Computed properties of TaNbRu4Pt2 (I4/mmm)

This crystal was modelled from TaRu2Ni (P4/mmm) by replacing 50% of the Ta by Nb in an ordered pattern, then replacing Ni by Pt.

Method
Structure relaxed by r2SCAN in our DFT code. Relaxed separately: the hybrid HSE06 (our DFT code), PBEsol (our DFT code) and the machine-learned potential SevenNet-0.

Computing times, on virtual CPUs of a shared AMD EPYC server
Method | k-points | One run
r2SCAN (our DFT code) | 10×10×10 | 1.8 min on 1 CPU
r2SCAN (VASP) | 10×10×10 | not given
PBEsol (our DFT code) | 10×10×10 | 66 s on 1 CPU
r2SCAN (our DFT code, second run) | 10×10×10 | 59 s on 1 CPU
mBEEF (VASP) | 10×10×10 | not given
HISS (our DFT code) | 8×8×8 | 85 s on 8 CPUs
HSE06 (our DFT code) | 8×8×8 | 91 s on 8 CPUs
SevenNet-0 | n/a | under 1 s on 1 CPU
One run is the wall time to compute the 8-atom cell from scratch, at fixed geometry with those k-points, plus any analysis of its bands, orbitals and charges, which differs between methods.

HSE06 tends to make a metal's bands too wide and its moments too large, so a GGA is often nearer to measurement. The density of states is a broadened average over interpolated bands, and can be 20% or more from the value at the Fermi level itself.

Structure
The crystal is tetragonal (I4/mmm). Its primitive cell in extended XYZ format, in Å:
8
Lattice="3.9163 0 3.8493 0 3.9163 3.8493 -3.9163 0 3.8493" pbc="T T T"
Pt -1.958 1.958 3.849
Pt 1.958 1.958 3.849
Ru 0 1.958 1.925
Ru 0 1.958 5.774
Ru 1.958 0 1.925
Ru -1.958 0 1.925
Nb 0 0 0
Ta 0 0 3.849

Properties
Formation energy (eV/atom): r2SCAN gives −0.472, HSE06 gives −0.574, PBEsol gives −0.437, SevenNet-0 gives −0.407
Volume per atom (Å³): r2SCAN gives 14.76, HSE06 gives 14.56, PBEsol gives 14.54, SevenNet-0 gives 15.17
Bulk modulus (GPa): HSE06 gives 311, PBEsol gives 305, SevenNet-0 gives 287
Density of states at E_F (states/eV per atom): r2SCAN gives 0.74, HSE06 gives 0.49, PBEsol gives 0.81
Shear modulus (GPa): HSE06 gives 191, PBEsol gives 176, SevenNet-0 gives 55
Debye temperature from elasticity (K): HSE06 gives 479, PBEsol gives 460, SevenNet-0 gives 264
Highest phonon at Γ (cm⁻¹): r2SCAN gives 245, HSE06 gives 255, PBEsol gives 246, SevenNet-0 gives 208

It has no band gap in r2SCAN, and the states at the Fermi level are mainly Ru d. It has none in HISS or HSE06 either.

Stability
At 0 K, r2SCAN finds no imaginary vibration at the zone centre.